Computed properties of Cs5RbCl6 (P2/m)

This crystal was built from Cs5RbI6 (P2/m; itself made from CsI by substitution) by replacing I by Cl.

GPAW relaxed the cell in PBE, with GPAW's PBE PAW data sets, plane waves to 450 eV, Gaussian smearing of 0.02 eV. That geometry also served for the hybrid HSE06 (VASP) and r2SCAN (Quantum ESPRESSO). A copy was also relaxed with the machine-learned potential PET-MAD-S 1.6.

Computing times, on virtual CPUs of a shared server
Method | k-points | One run
PBE (GPAW) | 3×7×3 | 4.5 min on 2 CPUs
r2SCAN (Quantum ESPRESSO) | 3×7×3 | not given
HSE06 (VASP) | 2×4×2 | not given
PET-MAD-S 1.6 | n/a | under 1 s on 1 CPU
One run is the wall time to compute the 12-atom cell from scratch, at fixed geometry with those k-points, plus any analysis of its bands, orbitals and charges, which differs between methods.

Band gap (eV): PBE gives 4.99, HSE06 gives 6.30, r2SCAN gives 5.63
Formation energy (eV/atom): PBE gives −1.961, PET-MAD-S 1.6 gives −2.255
Volume per atom (Å³): PBE gives 36.14, PET-MAD-S 1.6 gives 34.65
Bulk modulus (GPa): PBE gives 15, PET-MAD-S 1.6 gives 18
Harmonic-mean electron mass (m_e): PBE gives 0.367
Shear modulus (GPa): PBE gives 8, PET-MAD-S 1.6 gives 13
Highest TO phonon at Γ (cm⁻¹): PBE gives 141, PET-MAD-S 1.6 gives 165

In PBE the gap is direct; the valence edge is mainly Cl p; the conduction edge is mainly Cl s and Cs s.

At 0 K, PBE finds no imaginary vibration at the zone centre.

The crystal is monoclinic (P2/m). Its primitive cell in extended XYZ format, in Å:
12
Lattice="9.3148 0 0.0002 0 4.1644 0 -3.7257 0 11.1803" pbc="T T T"
Rb 0 0 0
Cl 8.407 2.082 2.721
Cl 0.915 2.082 6.526
Cl -2.818 2.082 8.459
Cl 2.863 2.082 10.28
Cl 2.726 2.082 0.901
Cl 4.674 2.082 4.655
Cs 1.861 0 3.702
Cs -1.863 0 5.59
Cs 3.728 0 7.478
Cs -0.016 0 9.335
Cs 5.605 0 1.845